Relaxed structures: W2SeTe3

In a sheet of W2SeTe3, a fraction x of the W atoms was replaced by Mo. Every composition used one cell of 12 atoms with 4 of these sites, and the atoms and the in-plane lattice relaxed.

A sheet of W2SeTe3, relaxed in LDA (SIESTA):
12
Lattice="3.4072 6.0624 0 -6.8145 0 0 0 0 17.1665" pbc="T T F"
Te -3.407 5.4 6.466
Te 0 5.4 6.466
Se -5.111 2.346 7.303
Se -1.704 2.346 7.303
W -1.704 6.007 8.485
W 1.704 6.007 8.485
W -3.407 3.791 8.678
W 0 3.791 8.678
Te -3.407 1.421 10.14
Te 0 1.421 10.14
Te -1.704 4.419 10.687
Te 1.704 4.419 10.687

A sheet of MoW3Se2Te6, relaxed in PBEsol (GPAW):
12
Lattice="3.3881 6.0963 0 -6.7762 0 0 0 0 17.1601" pbc="T T F"
Te -3.388 5.414 6.494
Te 0 5.419 6.51
Se -5.083 2.344 7.325
Se -1.693 2.344 7.325
W -1.701 6.06 8.492
W 1.701 6.06 8.492
W -3.388 3.793 8.677
Mo 0 3.8 8.684
Te -3.388 1.436 10.136
Te 0 1.446 10.134
Te -1.692 4.457 10.655
Te 1.692 4.457 10.655

A sheet of MoW3Se2Te6, relaxed in LDA (SIESTA):
12
Lattice="3.4065 6.0657 0 -6.8129 0 0 0 0 17.1601" pbc="T T F"
Te -3.406 5.399 6.47
Te 0 5.399 6.485
Se -5.11 2.344 7.31
Se -1.703 2.344 7.31
W -1.709 6.017 8.489
W 1.709 6.017 8.489
W -3.406 3.787 8.681
Mo 0 3.789 8.687
Te -3.406 1.419 10.147
Te 0 1.427 10.145
Te -1.701 4.426 10.683
Te 1.701 4.426 10.683

A sheet of MoWSeTe3, relaxed in PBEsol (GPAW):
12
Lattice="3.3844 6.0993 0 -6.7689 0 0 0 0 17.1557" pbc="T T F"
Te -3.384 5.415 6.504
Te 0 5.415 6.504
Se -5.077 2.339 7.326
Se -1.692 2.339 7.326
W -1.692 6.07 8.489
W 1.692 6.07 8.489
Mo -3.384 3.796 8.679
Mo 0 3.796 8.679
Te -3.384 1.443 10.133
Te 0 1.443 10.133
Te -1.692 4.464 10.645
Te 1.692 4.464 10.645

A sheet of MoWSeTe3, relaxed in LDA (SIESTA):
12
Lattice="3.4038 6.0717 0 -6.8077 0 0 0 0 17.1557" pbc="T T F"
Te -3.404 5.4 6.481
Te 0 5.4 6.481
Se -5.106 2.341 7.311
Se -1.702 2.341 7.311
W -1.702 6.029 8.486
W 1.702 6.029 8.486
Mo -3.404 3.787 8.682
Mo 0 3.787 8.682
Te -3.404 1.426 10.144
Te 0 1.426 10.144
Te -1.702 4.436 10.672
Te 1.702 4.436 10.672

A sheet of Mo3WSe2Te6, relaxed in PBEsol (GPAW):
12
Lattice="3.377 6.1087 0 -6.7541 0 0 0 0 17.1514" pbc="T T F"
Te -3.373 5.42 6.508
Te -0.004 5.42 6.508
Se -5.066 2.342 7.325
Se -1.689 2.347 7.322
Mo -1.689 6.082 8.49
W 1.689 6.082 8.488
Mo -3.386 3.798 8.673
Mo 0.009 3.798 8.673
Te -3.38 1.446 10.13
Te 0.003 1.446 10.13
Te -1.689 4.468 10.63
Te 1.689 4.474 10.645

A sheet of Mo3WSe2Te6, relaxed in LDA (SIESTA):
12
Lattice="3.3992 6.0828 0 -6.7984 0 0 0 0 17.1514" pbc="T T F"
Te -3.396 5.406 6.486
Te -0.004 5.406 6.486
Se -5.099 2.344 7.309
Se -1.7 2.35 7.308
Mo -1.7 6.048 8.486
W 1.7 6.044 8.486
Mo -3.411 3.791 8.677
Mo 0.012 3.791 8.677
Te -3.403 1.429 10.142
Te 0.003 1.429 10.142
Te -1.7 4.443 10.653
Te 1.7 4.447 10.672

A sheet of Mo2SeTe3, relaxed in PBEsol (GPAW):
12
Lattice="3.3469 6.145 0 -6.6938 0 0 0 0 17.147" pbc="T T F"
Te -3.347 5.45 6.513
Te 0 5.45 6.513
Se -5.02 2.351 7.317
Se -1.673 2.351 7.317
Mo -1.673 6.128 8.496
Mo 1.673 6.128 8.496
Mo -3.347 3.811 8.661
Mo 0 3.811 8.661
Te -3.347 1.463 10.132
Te 0 1.463 10.132
Te -1.673 4.5 10.629
Te 1.673 4.5 10.629

A sheet of Mo2SeTe3, relaxed in LDA (SIESTA):
12
Lattice="3.3927 6.0958 0 -6.7853 0 0 0 0 17.147" pbc="T T F"
Te -3.393 5.413 6.491
Te 0 5.413 6.491
Se -5.089 2.352 7.307
Se -1.696 2.352 7.307
Mo -1.696 6.064 8.486
Mo 1.696 6.064 8.486
Mo -3.393 3.794 8.671
Mo 0 3.794 8.671
Te -3.393 1.433 10.14
Te 0 1.433 10.14
Te -1.696 4.457 10.653
Te 1.696 4.457 10.653
